Orthorhombic CdSnSb2 from first principles

CdSnSb2 was derived from ZnSnSb2 (I-42d) by replacing Zn by Cd, then rearranging the Cd and Sn atoms into a pattern of space group Amm2.

How was it computed?
r2SCAN: meta-GGA DFT (VASP), gave the structure
PBEsol: plane-wave DFT (VASP), relaxed for itself
PET-OMat-S: machine-learned potential, relaxed for itself
TASK: meta-GGA DFT (VASP), at the r2SCAN geometry

Computing times, on virtual CPUs of a shared Intel Xeon server
Method | k-points | One run
r2SCAN (VASP) | 5×5×4 | not given
r2SCAN (GPAW) | 5×5×4 | 48 min on 8 CPUs
PBEsol (VASP) | 5×5×4 | not given
revTPSS (VASP) | 5×5×4 | not given
TASK (VASP) | 5×5×4 | not given
HSE06 (VASP) | 3×3×2 | not given
PET-OMat-S | n/a | under 1 s on 1 CPU
One run is the wall time to compute the 16-atom cell from scratch, at fixed geometry with those k-points, plus any analysis of its bands, orbitals and charges, which differs between methods.

TASK is a meta-GGA for band gaps, whose exchange depends strongly on the kinetic energy density, with LDA correlation. The density of states is a broadened average over interpolated bands, and can be 20% or more from the value at the Fermi level itself.

Where are the atoms?
The crystal is orthorhombic (Amm2). Its primitive cell in extended XYZ format, in Å:
16
Lattice="-3.2614 3.2614 6.5553 3.2614 -3.2614 6.5553 6.5896 6.5896 0" pbc="T T T"
Cd 3.175 0.12 9.933
Cd 0.006 0.006 13
Cd 0.12 3.175 9.933
Cd 3.288 3.288 13
Sn 3.398 6.486 9.722
Sn 3.266 3.266 6.636
Sn 6.486 3.398 9.722
Sn 0.029 0.029 6.636
Sb 1.647 1.647 4.888
Sb 4.942 4.942 11.516
Sb 1.728 -1.653 8.197
Sb 1.567 4.948 8.197
Sb 1.647 1.647 11.589
Sb 4.942 4.942 4.856
Sb 4.948 1.567 8.197
Sb -1.653 1.728 8.197

What does the calculation predict?
Formation energy (eV/atom): r2SCAN gives −0.036, PBEsol gives 0.047, PET-OMat-S gives 0.007
Volume per atom (Å³): r2SCAN gives 35.22, PBEsol gives 34.45, PET-OMat-S gives 36.52
Density of states within 0.4 eV of E_F (states/eV per atom): r2SCAN gives 0.21, PBEsol gives 0.24, TASK gives 0.16

It has no band gap in r2SCAN.

What is known of its stability?
At 0 K, PET-OMat-S finds a vibration that is very soft or unstable. In r2SCAN another ordering, of space group Fdd2, lies 50 meV/atom lower.